Crystal record: Sc2Ag2Al (Cmmm)

The starting structure is a calculated one from the Alexandria database (agm005858992).

We optimised the atoms and lattice with plane-wave r2SCAN in VASP, keeping the symmetry. We then ran LDA (VASP) on the result. For comparison we relaxed it with PBEsol (GPAW) and the machine-learned potential PET-OMat-S.

Computing times, on virtual CPUs of a shared Intel Xeon server
Method | k-points | One run
r2SCAN (VASP) | 9×9×12 | not given
r2SCAN (GPAW) | 9×9×12 | 5.6 min on 8 CPUs
PBEsol (GPAW) | 9×9×12 | 2.6 min on 6 CPUs
LDA (VASP) | 9×9×12 | not given
OFR2 (VASP) | 9×9×12 | not given
PET-OMat-S | n/a | under 1 s on 1 CPU
One run is the wall time to compute the 5-atom cell from scratch, at fixed geometry with those k-points, plus any analysis of its bands, orbitals and charges, which differs between methods.

The density of states is a broadened average over interpolated bands, and can be 20% or more from the value at the Fermi level itself.

The crystal is orthorhombic (Cmmm). Its primitive cell in extended XYZ format, in Å:
5
Lattice="2.2139 -6.9639 0 2.2139 6.9639 0 0 0 3.1373" pbc="T T T"
Al 2.214 0 1.569
Sc 2.214 -5.397 0
Sc 2.214 5.397 0
Ag 2.214 -2.695 1.569
Ag 2.214 2.695 1.569

Method | Formation energy (eV/atom) | Volume per atom (Å³) | Bulk modulus (GPa) | Density of states at E_F (states/eV per atom)
r2SCAN | −0.307 | 19.35 | n/a | 0.76
PBEsol | −0.327 | 18.74 | n/a | 0.86
PET-OMat-S | −0.314 | 19.56 | 78 | n/a
LDA | n/a | n/a | n/a | 0.89

It has no band gap in r2SCAN, and the states at the Fermi level are mainly Sc d.

At 0 K, PET-OMat-S finds no imaginary vibration in a supercell of 80 atoms.